Crystal record: ZrNbAl6 (Amm2)

This crystal was modelled from ZrNbZn6 (P4/mmm) by rearranging the Zr and Nb atoms into a pattern of space group Amm2, then replacing Zn by Al.

Method
Structure relaxed by r2SCAN in our DFT code. Also run on that structure: the hybrid HSE06 (our DFT code). Relaxed separately: PBEsol (our DFT code) and the machine-learned potential PET-MAD-S 1.6.

Computing times, on virtual CPUs of a shared AMD EPYC server
Method | k-points | One run
r2SCAN (our DFT code) | 5×4×5 | 2.4 min on 2 CPUs
r2SCAN (VASP) | 5×4×5 | not given
PBEsol (our DFT code) | 5×4×5 | 95 s on 1 CPU
HSE06 (our DFT code) | 5×4×5 | 2.3 min on 8 CPUs
PET-MAD-S 1.6 | n/a | 1.1 s on 1 CPU
One run is the wall time to compute the 24-atom cell from scratch, at fixed geometry with those k-points, plus any analysis of its bands, orbitals and charges, which differs between methods.

HSE06 tends to make a metal's bands too wide and its moments too large, so a GGA is often nearer to measurement. The density of states is a broadened average over interpolated bands, and can be 20% or more from the value at the Fermi level itself.

Structure
Orthorhombic, Amm2 (No. 38), with a = 8.047 Å, b = 5.696 Å, c = 17.127 Å
Al 2a (0, 0, 0.5013), 2a (0, 0, 0.8306), 2a (0, 0, 0.1674), 2b (1/2, 0, 0.5007), 2b (1/2, 0, 0.8305), 2b (1/2, 0, 0.1694), 8f (0.253, 0.251, 0.4151), 8f (0.254, 0.251, 0.2493), 8f (0.250, 0.250, 0.0856)
Zr 2a (0, 0, 0.9995), 2a (0, 0, 0.3344), 2b (1/2, 0, 0.9999)
Nb 2a (0, 0, 0.6650), 2b (1/2, 0, 0.3367), 2b (1/2, 0, 0.6645)

Properties
Formation energy (eV/atom): r2SCAN gives −0.405, PBEsol gives −0.369, PET-MAD-S 1.6 gives −0.414
Volume per atom (Å³): r2SCAN gives 16.35, PBEsol gives 16.23, PET-MAD-S 1.6 gives 16.40
Bulk modulus (GPa): PET-MAD-S 1.6 gives 105
Density of states within 0.4 eV of E_F (states/eV per atom): r2SCAN gives 0.48, HSE06 gives 0.43, PBEsol gives 0.53

It has no band gap in r2SCAN. It has none in HSE06 either.

Stability
At 0 K, PET-MAD-S 1.6 finds no imaginary vibration in a supercell of 48 atoms.